Relaxed structures: Sr2ZrNbO6

In Sr2ZrNbO6, every Zr atom was replaced by Ti, Sn or Hf. Each began in the structure of Sr2ZrNbO6, and the atoms and the lattice relaxed within its symmetry.

Sr2ZrNbO6 (P4/mmm), unstable to distortion according to a learned potential, relaxed in LDA (VASP):
{"group": "P4/mmm", "cell": {"a": 4.046, "c": 8.094}, "sites": [["Nb", "1a", 0, 0, 0], ["O", "2e", 0, 0.5, 0.5], ["O", "2f", 0, 0.5, 0], ["O", "2g", 0, 0, 0.2445], ["Sr", "2h", 0.5, 0.5, 0.2475], ["Zr", "1b", 0, 0, 0.5]]}

Sr2SnNbO6 (P4/mmm), unstable to distortion according to a learned potential, relaxed in PBEsol (GPAW):
{"group": "P4/mmm", "cell": {"a": 4.041, "c": 8.147}, "sites": [["Nb", "1a", 0, 0, 0], ["O", "2e", 0, 0.5, 0.5], ["O", "2f", 0, 0.5, 0], ["O", "2g", 0, 0, 0.2458], ["Sn", "1b", 0, 0, 0.5], ["Sr", "2h", 0.5, 0.5, 0.2506]]}

Sr2SnNbO6 (P4/mmm), unstable to distortion according to a learned potential, relaxed in LDA (VASP):
{"group": "P4/mmm", "cell": {"a": 4.009, "c": 8.083}, "sites": [["Nb", "1a", 0, 0, 0], ["O", "2e", 0, 0.5, 0.5], ["O", "2f", 0, 0.5, 0], ["O", "2g", 0, 0, 0.2477], ["Sn", "1b", 0, 0, 0.5], ["Sr", "2h", 0.5, 0.5, 0.2497]]}

Sr2HfNbO6 (P4/mmm), unstable to distortion according to a learned potential, relaxed in LDA (VASP):
{"group": "P4/mmm", "cell": {"a": 4.026, "c": 8.06}, "sites": [["Hf", "1b", 0, 0, 0.5], ["Nb", "1a", 0, 0, 0], ["O", "2e", 0, 0.5, 0.5], ["O", "2f", 0, 0.5, 0], ["O", "2g", 0, 0, 0.2469], ["Sr", "2h", 0.5, 0.5, 0.2484]]}

Sr2TiNbO6 (P4/mmm), held on the lattice of Sr2ZrNbO6, relaxed in r2SCAN (VASP):
{"group": "P4/mmm", "cell": {"a": 4.094, "c": 8.197}, "sites": [["Nb", "1a", 0, 0, 0], ["O", "2e", 0, 0.5, 0.5], ["O", "2f", 0, 0.5, 0], ["O", "2g", 0, 0, 0.2494], ["Sr", "2h", 0.5, 0.5, 0.2667], ["Ti", "1b", 0, 0, 0.5]]}

Sr2TiNbO6 (P4/mmm), held on the lattice of Sr2ZrNbO6, relaxed in PBEsol (GPAW):
{"group": "P4/mmm", "cell": {"a": 4.068, "c": 8.141}, "sites": [["Nb", "1a", 0, 0, 0], ["O", "2e", 0, 0.5, 0.5], ["O", "2f", 0, 0.5, 0], ["O", "2g", 0, 0, 0.2496], ["Sr", "2h", 0.5, 0.5, 0.267], ["Ti", "1b", 0, 0, 0.5]]}

Sr2TiNbO6 (P4/mmm), held on the lattice of Sr2ZrNbO6, relaxed in LDA (VASP):
{"group": "P4/mmm", "cell": {"a": 4.046, "c": 8.094}, "sites": [["Nb", "1a", 0, 0, 0], ["O", "2e", 0, 0.5, 0.5], ["O", "2f", 0, 0.5, 0], ["O", "2g", 0, 0, 0.2505], ["Sr", "2h", 0.5, 0.5, 0.2683], ["Ti", "1b", 0, 0, 0.5]]}
